Relaxed structures: BaWO4

In BaWO4, one Ba atom in 4 was replaced by Sr or Pb. All runs used one cell of 24 atoms, in which the atoms and the lattice relaxed.

BaWO4 (I41/a), relaxed in PBE (VASP):
{"group": "I4_1/a", "origin": 2, "cell": {"a": 5.713, "c": 12.935}, "sites": [["Ba", "4a", 0, 0.25, 0.125], ["O", "16f", 0.1219, 0.4822, 0.7028], ["W", "4b", 0, 0.25, 0.625]]}

Sr substituting for Ba in BaWO4 (I41/a), 1 in 4, relaxed in PBE (VASP):
24
Lattice="-2.8321 -2.8311 6.3655 2.8321 2.8311 6.3655 -5.6695 5.6674 0" pbc="T T T"
O -4.366 4.97 0.97
O -1.353 0.676 1.055
Sr -2.833 0.001 3.192
W -5.668 2.835 3.205
O -0.754 1.511 4.136
O -4.941 4.137 4.217
O -2.204 -1.468 5.351
O -3.463 1.47 5.351
O -2.089 4.124 5.356
O -3.583 7.209 5.356
Ba -5.652 -0.01 6.365
Ba -0.014 0.013 6.365
W -2.799 2.81 6.367
W 2.796 2.855 6.367
O -4.139 3.532 7.336
O -1.482 2.158 7.42
O -1.54 -0.739 8.512
O -4.126 0.742 8.512
O -1.507 4.925 8.595
O -4.165 6.407 8.595
W -2.833 0.001 9.525
Ba -5.668 2.835 9.541
O -2.081 1.323 10.502
O -3.563 4.364 10.582

Pb substituting for Ba in BaWO4 (I41/a), 1 in 4, relaxed in PBE (VASP):
24
Lattice="-2.8374 -2.8356 6.3741 2.8374 2.8356 6.3741 -5.6797 5.6761 0" pbc="T T T"
Ba -2.822 2.82 0
O -1.345 0.684 1.042
O -4.374 4.968 0.976
Pb -2.839 0.001 3.199
W -5.678 2.839 3.212
O -0.751 1.521 4.151
O -4.949 4.141 4.221
O -2.186 -1.482 5.366
O -3.491 1.484 5.366
O -2.098 4.134 5.363
O -3.584 7.216 5.363
Ba -0.018 0.018 6.374
W -2.813 2.824 6.375
W 2.81 2.85 6.375
O -1.495 2.154 7.416
O -4.146 3.546 7.351
O -1.546 -0.741 8.526
O -4.131 0.744 8.526
O -1.517 4.939 8.598
O -4.166 6.411 8.598
W -2.839 0.001 9.536
Ba -5.678 2.839 9.554
O -2.089 1.317 10.525
O -3.57 4.373 10.595
